Relaxed structures: Rb2VF4

In Rb2VF4, one Rb atom in 8 was replaced by Cs or Ba. All runs used one cell of 28 atoms, in which the atoms and the lattice relaxed.

Cs substituting for Rb in Rb2VF4 (I4/mmm), 1 in 8, spin-polarized, relaxed in r2SCAN:
28
Lattice="2.0846 -2.0846 6.9807 8.34 0.0001 -0.0005 0.0001 8.34 0.0005" pbc="T T T"
F 2.085 0.03 0.024
V 4.176 0.006 0.011
F 6.255 0.001 0.022
V 8.334 0.006 0.01
F 4.17 2.084 0.005
F 8.34 2.085 0.022
F 2.083 4.138 0.008
F 6.256 4.17 0.005
V 8.334 4.164 0.011
F 4.202 6.257 0.008
F 8.31 6.255 0.024
Rb 2.079 2.079 2.049
Rb 6.261 2.079 2.037
F 4.165 4.175 2.02
Rb 2.079 6.261 2.033
Rb 6.261 6.261 2.049
F 4.166 -0.004 2.099
F 8.344 -0.004 2.092
F 8.344 4.175 2.099
Rb 4.167 -0.003 4.942
Rb 8.342 -0.002 4.934
F 2.038 2.038 4.904
F 6.304 2.036 4.863
Cs 4.167 4.173 4.854
Rb 8.343 4.173 4.942
F 2.037 6.303 4.902
F 6.302 6.302 4.904
V 6.261 2.08 6.949

Cs substituting for Rb in Rb2VF4 (I4/mmm), 1 in 8, spin-polarized, relaxed in PBEsol:
28
Lattice="2.0683 -2.0683 6.9323 8.2754 0.0002 -0.0006 0.0002 8.2754 0.0006" pbc="T T T"
F 2.069 0.032 0.026
V 4.143 0.006 0.009
F 6.207 0 0.015
V 8.27 0.005 0.007
F 4.137 2.068 0.001
F 8.276 2.069 0.015
F 2.067 4.105 0.014
F 6.207 4.139 0.001
V 8.27 4.132 0.009
F 4.171 6.208 0.014
F 8.244 6.207 0.026
Rb 2.063 2.063 2.028
Rb 6.212 2.064 2.013
F 4.134 4.142 2.013
Rb 2.063 6.213 2.012
Rb 6.212 6.213 2.028
F 4.134 -0.003 2.081
F 8.279 -0.003 2.074
F 8.279 4.142 2.081
F 6.252 2.023 4.832
Cs 4.136 4.14 4.842
Rb 4.135 -0.002 4.915
Rb 8.277 -0.001 4.905
F 2.025 2.024 4.87
Rb 8.278 4.141 4.915
F 2.024 6.252 4.867
F 6.251 6.251 4.87
V 6.211 2.065 6.905

Cs substituting for Rb in Rb2VF4 (I4/mmm), 1 in 8, spin-polarized, relaxed in r2SCAN+rVV10:
28
Lattice="2.0712 -2.0712 6.9212 8.2872 0.0001 -0.0007 0.0001 8.2872 0.0007" pbc="T T T"
F 2.072 0.032 0.027
V 4.15 0.006 0.011
F 6.216 0 0.02
V 8.281 0.006 0.01
F 4.143 2.071 0.003
F 8.287 2.072 0.02
F 2.07 4.11 0.01
F 6.216 4.145 0.003
V 8.281 4.138 0.011
F 4.177 6.217 0.01
F 8.256 6.216 0.027
Rb 2.066 2.067 2.038
Rb 6.22 2.067 2.022
F 4.139 4.149 2.01
Rb 2.066 6.221 2.022
Rb 6.22 6.221 2.038
F 4.14 -0.004 2.094
F 8.291 -0.003 2.087
F 8.291 4.147 2.094
F 6.265 2.022 4.806
Cs 4.14 4.147 4.812
F 2.023 6.264 4.847
Rb 4.14 -0.003 4.895
Rb 8.289 -0.002 4.889
F 2.024 2.024 4.85
Rb 8.29 4.147 4.895
F 6.263 6.263 4.85
V 6.22 2.067 6.886

Ba substituting for Rb in Rb2VF4 (I4/mmm), 1 in 8, spin-polarized, relaxed in r2SCAN:
28
Lattice="2.0994 -2.0994 7.0369 8.3817 0.0031 0.0059 0.0031 8.3817 -0.0059" pbc="T T T"
V 4.19 0.002 0.01
V 8.383 4.194 0.01
F 2.099 4.265 0.025
F 4.12 6.286 0.025
V 4.19 4.194 0.081
Rb 2.07 2.074 2.033
Rb 6.309 2.076 2.026
Rb 6.311 6.315 2.033
F 4.219 0.03 2.069
F 8.349 0.036 2.053
F 8.355 4.166 2.069
Rb 2.067 6.318 2.123
F 4.208 4.176 2.227
Rb 4.208 0.001 4.941
Rb 8.384 4.177 4.941
F 2.301 6.084 4.931
Rb 8.355 0.03 4.96
F 6.135 2.25 5.029
F 2.287 2.272 4.95
F 6.113 6.097 4.95
Ba 4.214 4.17 5.052
F 2.106 -0.003 6.957
F 6.28 0.004 7.019
F 8.38 2.105 7.019
F 2.175 4.187 7.021
F 4.198 6.209 7.021
V 2.103 6.282 7.013
F 8.388 6.279 6.957

Ba substituting for Rb in Rb2VF4 (I4/mmm), 1 in 8, spin-polarized, relaxed in PBEsol:
28
Lattice="2.0853 -2.0853 6.9608 8.3242 0.0017 0.0057 0.0017 8.3242 -0.0057" pbc="T T T"
V 0.002 4.164 -0.002
F 2.079 4.234 0.026
F 4.092 6.247 0.026
V 4.162 8.324 -0.002
V 4.16 4.165 0.082
F 8.287 0.039 2.04
Rb 2.059 2.064 2.005
Rb 6.261 2.065 1.999
Rb 6.262 6.267 2.005
F 4.193 0.032 2.05
F 8.294 4.132 2.05
Rb 2.056 6.27 2.099
F 4.182 4.143 2.23
Rb 4.18 0.002 4.893
Rb 8.295 0.03 4.916
F 2.275 2.259 4.88
Rb 8.324 4.146 4.893
F 2.288 6.038 4.866
F 6.067 6.051 4.88
F 6.089 2.237 4.959
Ba 4.185 4.14 5.016
F 2.09 -0.002 6.88
F 6.239 -0.004 6.942
F 8.329 2.087 6.942
F 2.158 4.156 6.948
V 2.088 6.237 6.936
F 4.169 6.168 6.948
F 8.328 6.236 6.88

Ba substituting for Rb in Rb2VF4 (I4/mmm), 1 in 8, spin-polarized, relaxed in r2SCAN+rVV10:
28
Lattice="2.0889 -2.0889 6.9645 8.3349 0.0027 0.0071 0.0027 8.3349 -0.0071" pbc="T T T"
V 4.168 0.002 0.01
F 2.088 4.238 0.021
V 8.335 4.169 0.01
F 4.1 6.25 0.021
V 4.168 4.17 0.079
Rb 2.055 2.062 2.017
Rb 6.274 2.064 2.017
Rb 6.276 6.282 2.017
F 4.197 0.026 2.066
F 8.303 0.035 2.053
F 8.311 4.141 2.066
Rb 2.054 6.284 2.1
F 4.183 4.155 2.217
Rb 4.186 0 4.889
Rb 8.309 0.028 4.904
F 2.268 2.25 4.881
Rb 8.337 4.151 4.889
F 2.282 6.056 4.866
F 6.088 6.07 4.881
F 6.111 2.227 4.957
Ba 4.191 4.147 4.983
F 2.093 -0.005 6.886
F 2.161 4.163 6.947
V 2.091 6.247 6.941
F 4.175 6.177 6.947
F 8.343 6.245 6.886
F 6.247 0.003 6.951
F 8.335 2.09 6.951
